Relaxed structures: CdHgS2

Films of CdHgS2 with (11-20) faces were cut to different thicknesses. Each has the bulk's composition, and bare surfaces. The in-plane lattice was held at the bulk's, and all atoms relaxed.

CdHgS2 (P3m1), relaxed in PBEsol:
{"group": "P3m1", "cell": {"a": 4.142, "c": 13.479}, "sites": [["Cd", "1a", 0, 0, 0.7486], ["Cd", "1c", "2/3", "1/3", 0.5007], ["Hg", "1a", 0, 0, 0.2515], ["Hg", "1c", "2/3", "1/3", 0.9992], ["S", "1a", 0, 0, 0.4407], ["S", "1a", 0, 0, 0.9364], ["S", "1c", "2/3", "1/3", 0.1883], ["S", "1c", "2/3", "1/3", 0.6885]]}

The (11-20) surface of CdHgS2 (P3m1), 4.1 Å film, relaxed in PBEsol:
16
Lattice="13.4786 0 0 0 7.1741 0 0 0 15.071" pbc="T T F"
S 0.97 3.643 6.299
S 7.681 3.672 6.335
S 11.077 5.81 6.312
S 4.321 6.009 6.347
Cd 3.247 3.957 7.16
Cd 6.601 5.7 7.201
Hg 13.367 5.71 7.221
Hg 9.966 3.762 7.253
Hg 9.966 0.174 7.818
Cd 3.247 0.37 7.911
Cd 6.601 2.112 7.87
Hg 13.367 2.123 7.85
S 7.681 0.085 8.736
S 4.321 2.422 8.724
S 0.97 0.056 8.772
S 11.077 2.222 8.759

The (11-20) surface of CdHgS2 (P3m1), 6.2 Å film, relaxed in PBEsol:
24
Lattice="13.4786 0 0 0 7.1741 0 0 0 17.142" pbc="T T F"
S 0.948 3.315 6.362
S 7.58 3.424 6.4
S 4.227 6.125 6.394
S 11.057 6.246 6.381
Hg 9.815 4.215 6.844
Hg 13.282 5.383 6.834
Cd 3.241 3.957 6.898
Cd 6.536 5.589 6.922
Cd 3.441 0.001 8.571
Hg 10.396 0.207 8.571
Hg 0.146 2.269 8.571
Cd 6.897 2.313 8.571
S 4.32 2.409 8.571
S 11.03 2.635 8.571
S 0.897 7.009 8.571
S 7.716 7.085 8.571
Cd 3.241 3.957 10.244
Cd 6.536 5.589 10.22
Hg 9.815 4.215 10.298
Hg 13.282 5.383 10.308
S 7.58 3.424 10.742
S 4.227 6.125 10.748
S 0.948 3.315 10.78
S 11.057 6.246 10.761

The (11-20) surface of CdHgS2 (P3m1), 8.3 Å film, relaxed in PBEsol:
32
Lattice="13.4786 0 0 0 7.1741 0 0 0 19.213" pbc="T T F"
S 0.933 3.417 6.297
S 7.53 3.459 6.379
S 4.188 6.054 6.369
S 11.096 6.177 6.403
Hg 9.76 4.227 6.835
Cd 3.211 3.915 7.04
Hg 13.375 5.487 7.036
Cd 6.477 5.586 7.044
Hg 0.01 2.308 8.358
Cd 3.425 0.008 8.458
Hg 10.302 0.074 8.546
Cd 6.86 2.327 8.508
S 10.952 2.532 8.487
S 7.67 7.109 8.604
S 4.301 2.38 8.655
S 0.893 7.115 8.679
S 0.893 3.528 10.534
S 7.67 3.522 10.609
S 4.301 5.967 10.558
Hg 10.302 3.661 10.666
Cd 6.86 5.914 10.705
S 10.952 6.119 10.726
Cd 3.425 3.595 10.755
Hg 0.01 5.895 10.855
Cd 3.211 0.328 12.173
Hg 13.375 1.9 12.177
Cd 6.477 1.999 12.169
Hg 9.76 0.64 12.378
S 4.188 2.467 12.844
S 11.096 2.59 12.81
S 7.53 7.046 12.834
S 0.933 7.004 12.916

The (11-20) surface of CdHgS2 (P3m1), 10.4 Å film, relaxed in PBEsol:
40
Lattice="13.4786 0 0 0 7.1741 0 0 0 21.284" pbc="T T F"
S 0.932 3.333 6.348
S 7.507 3.442 6.42
S 4.177 6.092 6.402
S 11.039 6.237 6.389
Hg 9.703 4.294 6.818
Hg 13.241 5.359 6.872
Cd 3.199 3.95 7.008
Cd 6.46 5.585 7.037
Hg 0.057 2.309 8.518
S 10.974 2.571 8.464
S 0.873 7.072 8.51
Cd 3.407 7.164 8.541
Hg 10.291 0.152 8.582
Cd 6.839 2.337 8.583
S 4.287 2.37 8.591
S 7.668 7.13 8.572
S 0.893 3.498 10.642
Cd 3.436 3.574 10.642
S 7.634 3.564 10.642
Hg 10.233 3.585 10.642
Hg 0.119 5.946 10.642
S 4.259 5.981 10.642
Cd 6.814 5.967 10.642
S 11.013 6.053 10.642
Hg 10.291 0.152 12.702
Cd 6.839 2.337 12.701
S 4.287 2.37 12.693
S 7.668 7.13 12.712
Cd 3.407 7.164 12.743
Hg 0.057 2.309 12.766
S 10.974 2.571 12.82
S 0.873 7.072 12.774
Cd 6.46 5.585 14.247
Cd 3.199 3.95 14.276
Hg 13.241 5.359 14.412
Hg 9.703 4.294 14.466
S 0.932 3.333 14.936
S 7.507 3.442 14.864
S 4.177 6.092 14.882
S 11.039 6.237 14.894
